Relaxed structures: MgBi2TiO6

Films of MgBi2TiO6 with (11-20) faces were cut to different thicknesses. Each has the bulk's composition, and bare surfaces. Indices refer to the conventional cell of the ordered crystal (R-3). The in-plane lattice was held at the bulk's, and all atoms relaxed.

The (11-20) surface of MgBi2TiO6 (R-3), 5.6 Å film, relaxed in PBEsol (Quantum ESPRESSO):
20
Lattice="5.5031 -0.0009 0 -0.2626 7.8708 0 0 0 18.4108" pbc="T T F"
O 1.183 4.2 6.44
Bi 5.325 1.988 6.566
O 4.53 0.173 7.402
O 1.557 1.917 7.744
Ti 2.125 3.775 7.822
O 4.021 2.795 8.024
Bi 5.249 6.135 8.017
O 3.2 5.313 8.296
Mg 3.072 0.876 8.579
O 0.955 4.354 9.184
O 1.402 7.452 9.227
Mg 5.052 3.058 9.832
O 4.661 6.491 10.115
O 4.103 1.139 10.386
Bi 2.611 5.67 10.394
Ti 0.496 0.16 10.588
O 1.063 2.018 10.667
O 3.593 3.762 11.008
Bi 2.799 1.946 11.845
O 1.175 7.605 11.971

The (11-20) surface of MgBi2TiO6 (R-3), 8.5 Å film, relaxed in PBEsol (Quantum ESPRESSO):
30
Lattice="5.5031 -0.0009 0 -0.2626 7.8708 0 0 0 21.2288" pbc="T T F"
O 1.168 4.18 6.813
O 4.531 7.823 6.945
O 2.528 1.989 7.442
Bi 0.17 1.898 7.457
Bi 5.142 5.776 7.783
Mg 3.032 0.091 7.868
Ti 2.487 3.819 7.959
O 2.874 5.859 8.131
O 4.384 3.635 8.604
O 1.077 0.623 9.097
O 1.59 3.723 9.558
O 3.828 0.227 9.696
O 5.243 5.976 10.015
Ti 0 0 10.614
Mg -0.131 3.935 10.614
Bi 2.768 6.023 10.554
Bi 2.473 1.847 10.675
O -0.002 1.894 11.214
O 1.413 7.643 11.532
O 3.651 4.147 11.671
O 4.164 7.247 12.132
O 0.856 4.235 12.625
O 2.366 2.011 13.098
Ti 2.753 4.051 13.27
Bi 0.099 2.094 13.446
Mg 2.208 7.779 13.36
O 2.712 5.881 13.787
Bi 5.071 5.972 13.772
O 0.71 0.046 14.284
O 4.073 3.69 14.416

The (11-20) surface of MgBi2TiO6 (R-3), 11.3 Å film, relaxed in PBEsol (Quantum ESPRESSO):
40
Lattice="5.5031 -0.0009 0 -0.2626 7.8708 0 0 0 24.0468" pbc="T T F"
O 1.15 4.153 6.801
O 4.522 7.802 6.958
Bi 0.179 1.816 7.545
O 2.553 1.951 7.479
Bi 5.157 5.76 7.835
Mg 3.024 0.03 7.896
Ti 2.49 3.795 7.914
O 2.863 5.823 8.122
O 4.381 3.659 8.626
O 1.129 0.494 9.111
O 1.594 3.726 9.521
O 3.827 0.085 9.74
O -0.021 5.968 10.07
Mg 5.286 3.893 10.538
Bi 2.374 5.878 10.506
Bi 2.388 1.748 10.606
Ti 5.126 7.824 10.752
O 0.089 1.88 11.083
O 3.67 4.339 11.733
O 1.379 7.573 11.747
O 0.978 4.233 12.3
O 4.191 7.466 12.314
O 2.531 2.055 12.963
Ti 2.735 3.981 13.295
Bi 0.232 2.187 13.44
Mg 2.837 0.041 13.508
Bi -0.016 5.928 13.541
O 2.379 5.838 13.977
O 4.296 3.85 14.307
O 1.027 0.209 14.525
O 1.491 3.441 14.936
O 3.742 0.276 15.421
O 4.997 5.982 15.925
Ti 0.131 0.14 16.132
Mg 5.099 3.905 16.15
Bi 2.703 6.045 16.212
Bi 2.441 2.119 16.502
O 0.067 1.984 16.568
O 3.339 4.003 17.088
O 1.208 7.653 17.245
